Tetragonal Ag2HgGeTe4 from first principles

The starting structure is a calculated one from the Alexandria database (agm004785417).

Our DFT code relaxed the cell in r2SCAN, with our DFT code's soft PAW datasets, plane waves to 500 eV, Gaussian smearing of 0.02 eV. That geometry also served for the hybrid HSE06 (our DFT code). A copy was also relaxed with PBEsol (our DFT code) and the machine-learned potential PET-OMAD-S+D3(BJ).

Computing times, on virtual CPUs of a shared Intel Xeon server
Method | k-points | One run
r2SCAN (our DFT code) | 6×6×6 | 2.2 min on 2 CPUs
r2SCAN (VASP) | 6×6×6 | not given
PBEsol (our DFT code) | 6×6×6 | 2.3 min on 1 CPU
r2SCAN+D3(BJ) (our DFT code) | 6×6×6 | 2 min on 1 CPU
HSE06 (our DFT code) | 3×3×3 | 1.8 min on 2 CPUs
HSE12s (our DFT code) | 3×3×3 | 1.7 min on 2 CPUs
PET-OMAD-S+D3(BJ) | n/a | under 1 s on 1 CPU
One run is the wall time to compute the 8-atom cell from scratch, at fixed geometry with those k-points, plus any analysis of its bands, orbitals and charges, which differs between methods.

Spin-orbit coupling is left out of the properties listed below, though the crystal holds Hg and Te.

Tetragonal, I-42m (No. 121), with a = 6.376 Å, c = 12.707 Å
Ge 2b (0, 0, 1/2)
Ag 4d (0, 1/2, 1/4)
Te 8i (0.267, 0.267, 0.1246)
Hg 2a (0, 0, 0)

Ag has 4 Te at 2.77 Å; Hg has 4 Te at 2.88 Å; Ge has 4 Te at 2.63 Å.

Property | Method and value
Band gap (eV) | r2SCAN gives 0.00, HSE06 gives 0.21, PBEsol gives 0.00
Formation energy (eV/atom) | r2SCAN gives −0.125, PBEsol gives −0.057, PET-OMAD-S+D3(BJ) gives 0.055
Volume per atom (Å³) | r2SCAN gives 32.29, PBEsol gives 31.26, PET-OMAD-S+D3(BJ) gives 30.26
Bulk modulus (GPa) | PBEsol gives 47, PET-OMAD-S+D3(BJ) gives 51
Shear modulus (GPa) | PBEsol gives 14, PET-OMAD-S+D3(BJ) gives 13
Debye temperature from elasticity (K) | PBEsol gives 153, PET-OMAD-S+D3(BJ) gives 151
Highest TO phonon at Γ (cm⁻¹) | PBEsol gives 215, PET-OMAD-S+D3(BJ) gives 224

It has no band gap in r2SCAN.

At 0 K, PBEsol finds no imaginary vibration at the zone centre.